Crystal record: CuMnCl4 (Cmmm)

This crystal was derived from CuFeF4 (Cmmm; itself made from MnF2 by substitution) by replacing F by Cl, then replacing Fe by Mn. Relaxed with PBEsol (VASP) in place of PBEsol (GPAW), this cell has proportions that differ by 3%, so its geometry is uncertain.

PBEsol: plane-wave DFT (GPAW), gave the structure
PET-OMat-S: machine-learned potential, relaxed for itself
AM05: plane-wave DFT (VASP), relaxed for itself

Computing times, on virtual CPUs of a shared server
Method | k-points | One run
PBEsol (GPAW) | 6×6×10 | 2.4 min on 8 CPUs
AM05 (VASP) | 6×6×10 | not given
PET-OMat-S | n/a | under 1 s on 1 CPU
One run is the wall time to compute the 6-atom cell from scratch, at fixed geometry with those k-points, plus any analysis of its bands, orbitals and charges, which differs between methods.

The density of states is a broadened average over interpolated bands, and can be 20% or more from the value at the Fermi level itself. PBEsol often misses the gap of magnetic compounds like this one. The formation energy's elemental references include antiferromagnetic fcc Mn. Bulk CuMnCl4 was computed with parallel spins. At its relaxed geometry under PBEsol, one antiparallel start ends about 55 meV per magnetic atom higher, and no other order was tried.

The crystal is orthorhombic (Cmmm). Its primitive cell in fractional coordinates:
a, b, c = 5.804, 5.804, 3.556 Å; α, β, γ = 90°, 90°, 94.09°
Cl 0.3059 0.6941 0
Cl 0.803 0.803 0.5
Cl 0.6941 0.3059 0
Cl 0.197 0.197 0.5
Mn 0.5 0.5 0.5
Cu 0 0 0

Formation energy (eV/atom): PBEsol gives −0.816, PET-OMat-S gives −0.990, AM05 gives −0.707
Spin moment per atom (μB): PBEsol gives 0.67, AM05 gives 0.67
Volume per atom (Å³): PBEsol gives 19.91, PET-OMat-S gives 23.70, AM05 gives 22.85
Density of states at E_F (states/eV per atom): PBEsol gives 0.49, AM05 gives 0.54

It has no band gap in PBEsol, and the states at the Fermi level are mainly Cu d, Mn d and Cl p.

At 0 K, local-orbital PBE in the program SIESTA finds no imaginary vibration at the zone centre, though PET-OMat-S finds it unstable, with imaginary vibration in a supercell of 12 atoms (down to 70i cm⁻¹).